Relaxed structures: Zr4TiMg5

Biaxial strain was applied to Zr4TiMg5 in the (001) plane. Positive strain is tensile. The atoms and the rest of the lattice relaxed, so that the only stress is the imposed one.

Zr4TiMg5 (P4/mmm), -1% biaxial strain in the (001) plane, relaxed in r2SCAN (VASP):
{"group": "P4/mmm", "cell": {"a": 3.447, "c": 17.757}, "sites": [["Mg", "1d", 0.5, 0.5, 0.5], ["Mg", "2h", 0.5, 0.5, 0.0905], ["Mg", "2h", 0.5, 0.5, 0.2958], ["Ti", "1a", 0, 0, 0], ["Zr", "2g", 0, 0, 0.194], ["Zr", "2g", 0, 0, 0.3977]]}

Zr4TiMg5 (P4/mmm), -1% biaxial strain in the (001) plane, relaxed in PBEsol (VASP):
{"group": "P4/mmm", "cell": {"a": 3.411, "c": 17.725}, "sites": [["Mg", "1d", 0.5, 0.5, 0.5], ["Mg", "2h", 0.5, 0.5, 0.0905], ["Mg", "2h", 0.5, 0.5, 0.2957], ["Ti", "1a", 0, 0, 0], ["Zr", "2g", 0, 0, 0.1937], ["Zr", "2g", 0, 0, 0.3977]]}

Zr4TiMg5 (P4/mmm), +1% biaxial strain in the (001) plane, relaxed in r2SCAN (VASP):
{"group": "P4/mmm", "cell": {"a": 3.516, "c": 17.243}, "sites": [["Mg", "1d", 0.5, 0.5, 0.5], ["Mg", "2h", 0.5, 0.5, 0.0911], ["Mg", "2h", 0.5, 0.5, 0.2959], ["Ti", "1a", 0, 0, 0], ["Zr", "2g", 0, 0, 0.1942], ["Zr", "2g", 0, 0, 0.3977]]}

Zr4TiMg5 (P4/mmm), +1% biaxial strain in the (001) plane, relaxed in PBEsol (VASP):
{"group": "P4/mmm", "cell": {"a": 3.48, "c": 17.13}, "sites": [["Mg", "1d", 0.5, 0.5, 0.5], ["Mg", "2h", 0.5, 0.5, 0.091], ["Mg", "2h", 0.5, 0.5, 0.2959], ["Ti", "1a", 0, 0, 0], ["Zr", "2g", 0, 0, 0.1941], ["Zr", "2g", 0, 0, 0.3977]]}

Zr4TiMg5 (P4/mmm), +2% biaxial strain in the (001) plane, relaxed in r2SCAN (VASP):
{"group": "P4/mmm", "cell": {"a": 3.551, "c": 17.011}, "sites": [["Mg", "1d", 0.5, 0.5, 0.5], ["Mg", "2h", 0.5, 0.5, 0.0914], ["Mg", "2h", 0.5, 0.5, 0.296], ["Ti", "1a", 0, 0, 0], ["Zr", "2g", 0, 0, 0.1943], ["Zr", "2g", 0, 0, 0.3978]]}

Zr4TiMg5 (P4/mmm), +2% biaxial strain in the (001) plane, relaxed in PBEsol (VASP):
{"group": "P4/mmm", "cell": {"a": 3.514, "c": 16.875}, "sites": [["Mg", "1d", 0.5, 0.5, 0.5], ["Mg", "2h", 0.5, 0.5, 0.0914], ["Mg", "2h", 0.5, 0.5, 0.296], ["Ti", "1a", 0, 0, 0], ["Zr", "2g", 0, 0, 0.1943], ["Zr", "2g", 0, 0, 0.3977]]}

Zr4TiMg5 (P4/mmm), +2% biaxial strain in the (001) plane, other dimensions held, relaxed in r2SCAN (VASP):
{"group": "P4/mmm", "cell": {"a": 3.551, "c": 17.491}, "sites": [["Mg", "1d", 0.5, 0.5, 0.5], ["Mg", "2h", 0.5, 0.5, 0.0911], ["Mg", "2h", 0.5, 0.5, 0.2959], ["Ti", "1a", 0, 0, 0], ["Zr", "2g", 0, 0, 0.1942], ["Zr", "2g", 0, 0, 0.3977]]}

Zr4TiMg5 (P4/mmm), +2% biaxial strain in the (001) plane, other dimensions held, relaxed in PBEsol (VASP):
{"group": "P4/mmm", "cell": {"a": 3.514, "c": 17.414}, "sites": [["Mg", "1d", 0.5, 0.5, 0.5], ["Mg", "2h", 0.5, 0.5, 0.0911], ["Mg", "2h", 0.5, 0.5, 0.2959], ["Ti", "1a", 0, 0, 0], ["Zr", "2g", 0, 0, 0.1941], ["Zr", "2g", 0, 0, 0.3977]]}
